Tetragonal Lu3GaAlN5 from first principles

This crystal was derived from Sc3InAlN5 (I4mm; itself made from ScN by substitution) by replacing In by Ga, then replacing Sc by Lu.

r2SCAN: meta-GGA DFT (our DFT code), gave the structure
HSE06: hybrid DFT (our DFT code), relaxed for itself
PBEsol: plane-wave DFT (our DFT code), relaxed for itself

Computing times, on virtual CPUs of a shared AMD EPYC server
Method | k-points | One run
r2SCAN (our DFT code) | 9×9×9 | 2 min on 1 CPU
r2SCAN (VASP) | 9×9×9 | not given
PBEsol (our DFT code) | 9×9×9 | 95 s on 1 CPU
r2SCAN+rVV10 (VASP) | 9×9×9 | not given
MS-B86bl (VASP) | 9×9×9 | not given
DD-r2SCANH (our DFT code) | 5×5×5 | 73 s on 2 CPUs
HSE06 (our DFT code) | 9×9×9 | 69 s on 12 CPUs
One run is the wall time to compute the 10-atom cell from scratch, at fixed geometry with those k-points, plus any analysis of its bands, orbitals and charges, which differs between methods. One run of DD-r2SCANH (our DFT code) leaves out the run for its permittivity.

A machine-learned potential finds that this structure, once disturbed, distorts and gains at least 53 meV per atom.

The crystal is tetragonal (I4mm). Its primitive cell in extended XYZ format, in Å:
10
Lattice="0 -3.2382 0 -3.2382 0 0 1.6191 -1.6191 -11.3806" pbc="T T T"
N 0 -3.238 -2.285
N -1.619 -1.619 -4.341
N 0 -3.238 -6.807
N -1.619 -1.619 -8.98
N -1.619 -1.619 -0.11
Al -1.619 -1.619 -2.338
Lu 0 -3.238 -0.149
Lu 0 -3.238 -4.534
Lu 0 -3.238 -9.078
Ga -1.619 -1.619 -6.901

Lu has 6 N at 2.14 to 2.55 Å; Al has 6 N at 2.00 to 2.29 Å; Ga has 6 N at 2.08 to 2.56 Å.

At 0 K, r2SCAN finds it unstable, with imaginary vibration at the zone centre (down to 245i cm⁻¹).

Property | r2SCAN | HSE06 | PBEsol
Band gap (eV) | 0.43 | 1.20 | 0.00
Formation energy (eV/atom) | −1.341 | −1.180 | −1.250
Volume per atom (Å³) | 11.93 | 11.98 | 11.77
Harmonic-mean electron mass (m_e) | 0.157 | 0.195 | n/a
Harmonic-mean hole mass (m_e) | 0.30 | 0.33 | n/a
Highest TO phonon at Γ (cm⁻¹) | 771 | 793 | 725

In r2SCAN the gap is direct; the valence edge is mainly N p; the conduction edge is mainly Ga s, N p and N s.